Relaxed structures: Hf3Ti2N5

A uniaxial stress strained Hf3Ti2N5 along [11-20]. Positive strain is tensile. Indices refer to the conventional cell of the ordered crystal (R-3m). On the cubic axes of the simpler crystal in which Ti and Hf aren't told apart, [11-20] is of the type <110>. The atoms and the rest of the lattice relaxed, so that the only stress is the imposed one.

Hf3Ti2N5 (R-3m), -1% uniaxial strain along [11-20], relaxed in PBE:
{"group": "C2/m", "cell": {"a": 5.465, "b": 3.118, "c": 12.911, "beta": 97.99}, "sites": [["Hf", "2d", 0, 0.5, 0.5], ["Hf", "4i", 0.2022, 0.5, 0.1063], ["N", "2a", 0, 0, 0], ["N", "4i", 0.0968, 0.5, 0.7924], ["N", "4i", 0.2011, 0, 0.6023], ["Ti", "4i", 0.1008, 0, 0.3015]]}

Hf3Ti2N5 (R-3m), -0.5% uniaxial strain along [11-20], relaxed in PBE:
{"group": "C2/m", "cell": {"a": 5.46, "b": 3.134, "c": 12.892, "beta": 98.06}, "sites": [["Hf", "2d", 0, 0.5, 0.5], ["Hf", "4i", 0.2022, 0.5, 0.1064], ["N", "2a", 0, 0, 0], ["N", "4i", 0.0972, 0.5, 0.7925], ["N", "4i", 0.2009, 0, 0.6022], ["Ti", "4i", 0.1006, 0, 0.3015]]}

Hf3Ti2N5 (R-3m), +0.5% uniaxial strain along [11-20], relaxed in PBE:
{"group": "C2/m", "cell": {"a": 5.45, "b": 3.165, "c": 12.855, "beta": 98.18}, "sites": [["Hf", "2d", 0, 0.5, 0.5], ["Hf", "4i", 0.2021, 0.5, 0.1065], ["N", "2a", 0, 0, 0], ["N", "4i", 0.0979, 0.5, 0.7927], ["N", "4i", 0.2005, 0, 0.6021], ["Ti", "4i", 0.1003, 0, 0.3014]]}

Hf3Ti2N5 (R-3m), +1% uniaxial strain along [11-20], relaxed in PBE:
{"group": "C2/m", "cell": {"a": 5.445, "b": 3.181, "c": 12.837, "beta": 98.24}, "sites": [["Hf", "2d", 0, 0.5, 0.5], ["Hf", "4i", 0.2021, 0.5, 0.1066], ["N", "2a", 0, 0, 0], ["N", "4i", 0.0982, 0.5, 0.7928], ["N", "4i", 0.2004, 0, 0.602], ["Ti", "4i", 0.1001, 0, 0.3013]]}

Hf3Ti2N5 (R-3m), +1% uniaxial strain along [11-20], other dimensions held, relaxed in PBE:
{"group": "C2/m", "cell": {"a": 5.455, "b": 3.181, "c": 12.874, "beta": 98.12}, "sites": [["Hf", "2d", 0, 0.5, 0.5], ["Hf", "4i", 0.2021, 0.5, 0.1065], ["N", "2a", 0, 0, 0], ["N", "4i", 0.0983, 0.5, 0.7929], ["N", "4i", 0.2003, 0, 0.6019], ["Ti", "4i", 0.1001, 0, 0.3013]]}
